Relaxed structures: LiO2

Films of LiO2 with (001) faces were cut to different thicknesses. Each has the bulk's composition, and bare surfaces. The in-plane lattice was held at the bulk's, and all atoms relaxed.

LiO2 (Pnnm), relaxed in PBE (VASP):
{"group": "Pnnm", "cell": {"a": 4.111, "b": 4.916, "c": 2.644}, "sites": [["Li", "2a", 0, 0, 0], ["O", "4g", 0.1214, 0.4088, 0]]}

The (001) surface of LiO2 (Pnnm), 3.9 Å film, relaxed in PBE (VASP):
9
Lattice="4.1103 0 0 0 4.9164 0 0 0 15.6263" pbc="T T F"
O 2.501 0.485 6.686
Li 2.055 2.458 6.657
O 1.61 4.431 6.686
Li 0 0 7.813
O 0.536 2.005 7.813
O 3.575 2.911 7.813
O 2.501 0.485 8.941
O 1.61 4.431 8.941
Li 2.055 2.458 8.969

The (001) surface of LiO2 (Pnnm), 5.3 Å film, relaxed in PBE (VASP):
12
Lattice="4.1103 0 0 0 4.9164 0 0 0 16.9394" pbc="T T F"
O 2.498 0.498 6.624
O 1.612 4.418 6.624
Li 2.055 2.458 6.929
Li 0 0 7.584
O 0.487 1.988 8.028
O 3.623 2.928 8.028
O 2.542 0.47 8.911
O 1.568 4.447 8.911
Li 2.055 2.458 9.356
Li 0 0 10.01
O 0.443 1.96 10.316
O 3.667 2.957 10.316

The (001) surface of LiO2 (Pnnm), 6.6 Å film, relaxed in PBE (VASP):
15
Lattice="4.1103 0 0 0 4.9164 0 0 0 18.2525" pbc="T T F"
O 2.508 0.498 6.593
O 1.603 4.418 6.593
Li 2.055 2.458 6.707
Li 0 0 7.724
O 0.498 2.002 7.92
O 3.612 2.914 7.92
O 2.539 0.453 9.126
Li 2.055 2.458 9.126
O 1.571 4.464 9.126
O 0.498 2.002 10.333
O 3.612 2.914 10.333
Li 0 0 10.529
Li 2.055 2.458 11.546
O 2.508 0.498 11.659
O 1.603 4.418 11.659
